Relaxed structures: MoW2Se3Te3

Hydrostatic pressure was applied to MoW2Se3Te3. The atoms and the lattice relaxed at each pressure.

MoW2Se3Te3 (P3m1), at 1 GPa, relaxed in r2SCAN+rVV10 (VASP):
{"group": "P3m1", "cell": {"a": 3.413, "c": 20.283}, "sites": [["Mo", "1a", 0, 0, 0.3422], ["Se", "1b", "1/3", "2/3", 0.7542], ["Se", "1c", "2/3", "1/3", 0.5941], ["Se", "1c", "2/3", "1/3", 0.8997], ["Te", "1b", "1/3", "2/3", 0.0728], ["Te", "1b", "1/3", "2/3", 0.4346], ["Te", "1c", "2/3", "1/3", 0.2497], ["W", "1a", 0, 0, 0.6742], ["W", "1a", 0, 0, 0.9785]]}

MoW2Se3Te3 (P3m1), at 1 GPa, relaxed in rev-vdW-DF2 (VASP):
{"group": "P3m1", "cell": {"a": 3.395, "c": 20.247}, "sites": [["Mo", "1a", 0, 0, 0.3423], ["Se", "1b", "1/3", "2/3", 0.7558], ["Se", "1c", "2/3", "1/3", 0.5921], ["Se", "1c", "2/3", "1/3", 0.8981], ["Te", "1b", "1/3", "2/3", 0.0746], ["Te", "1b", "1/3", "2/3", 0.436], ["Te", "1c", "2/3", "1/3", 0.2484], ["W", "1a", 0, 0, 0.674], ["W", "1a", 0, 0, 0.9787]]}

MoW2Se3Te3 (P3m1), at 2 GPa, relaxed in r2SCAN+rVV10 (VASP):
{"group": "P3m1", "cell": {"a": 3.401, "c": 20.024}, "sites": [["Mo", "1a", 0, 0, 0.3422], ["Se", "1b", "1/3", "2/3", 0.7552], ["Se", "1c", "2/3", "1/3", 0.5929], ["Se", "1c", "2/3", "1/3", 0.8987], ["Te", "1b", "1/3", "2/3", 0.0741], ["Te", "1b", "1/3", "2/3", 0.4358], ["Te", "1c", "2/3", "1/3", 0.2484], ["W", "1a", 0, 0, 0.6741], ["W", "1a", 0, 0, 0.9786]]}

MoW2Se3Te3 (P3m1), at 2 GPa, relaxed in rev-vdW-DF2 (VASP):
{"group": "P3m1", "cell": {"a": 3.385, "c": 19.989}, "sites": [["Mo", "1a", 0, 0, 0.3422], ["Se", "1b", "1/3", "2/3", 0.7568], ["Se", "1c", "2/3", "1/3", 0.5909], ["Se", "1c", "2/3", "1/3", 0.8972], ["Te", "1b", "1/3", "2/3", 0.076], ["Te", "1b", "1/3", "2/3", 0.4371], ["Te", "1c", "2/3", "1/3", 0.2471], ["W", "1a", 0, 0, 0.6739], ["W", "1a", 0, 0, 0.9788]]}

MoW2Se3Te3 (P3m1), at 3 GPa, relaxed in r2SCAN+rVV10 (VASP):
{"group": "P3m1", "cell": {"a": 3.39, "c": 19.817}, "sites": [["Mo", "1a", 0, 0, 0.3422], ["Se", "1b", "1/3", "2/3", 0.7561], ["Se", "1c", "2/3", "1/3", 0.5919], ["Se", "1c", "2/3", "1/3", 0.8978], ["Te", "1b", "1/3", "2/3", 0.0752], ["Te", "1b", "1/3", "2/3", 0.4367], ["Te", "1c", "2/3", "1/3", 0.2474], ["W", "1a", 0, 0, 0.674], ["W", "1a", 0, 0, 0.9786]]}

MoW2Se3Te3 (P3m1), at 3 GPa, relaxed in rev-vdW-DF2 (VASP):
{"group": "P3m1", "cell": {"a": 3.374, "c": 19.783}, "sites": [["Mo", "1a", 0, 0, 0.3422], ["Se", "1b", "1/3", "2/3", 0.7576], ["Se", "1c", "2/3", "1/3", 0.5899], ["Se", "1c", "2/3", "1/3", 0.8963], ["Te", "1b", "1/3", "2/3", 0.0771], ["Te", "1b", "1/3", "2/3", 0.438], ["Te", "1c", "2/3", "1/3", 0.2461], ["W", "1a", 0, 0, 0.6738], ["W", "1a", 0, 0, 0.9789]]}

MoW2Se3Te3 (P3m1), at 4 GPa, relaxed in r2SCAN+rVV10 (VASP):
{"group": "P3m1", "cell": {"a": 3.38, "c": 19.64}, "sites": [["Mo", "1a", 0, 0, 0.3423], ["Se", "1b", "1/3", "2/3", 0.7568], ["Se", "1c", "2/3", "1/3", 0.591], ["Se", "1c", "2/3", "1/3", 0.897], ["Te", "1b", "1/3", "2/3", 0.0761], ["Te", "1b", "1/3", "2/3", 0.4376], ["Te", "1c", "2/3", "1/3", 0.2466], ["W", "1a", 0, 0, 0.6739], ["W", "1a", 0, 0, 0.9787]]}

MoW2Se3Te3 (P3m1), at 4 GPa, relaxed in rev-vdW-DF2 (VASP):
{"group": "P3m1", "cell": {"a": 3.365, "c": 19.609}, "sites": [["Mo", "1a", 0, 0, 0.3423], ["Se", "1b", "1/3", "2/3", 0.7583], ["Se", "1c", "2/3", "1/3", 0.5891], ["Se", "1c", "2/3", "1/3", 0.8956], ["Te", "1b", "1/3", "2/3", 0.078], ["Te", "1b", "1/3", "2/3", 0.4388], ["Te", "1c", "2/3", "1/3", 0.2453], ["W", "1a", 0, 0, 0.6737], ["W", "1a", 0, 0, 0.9789]]}
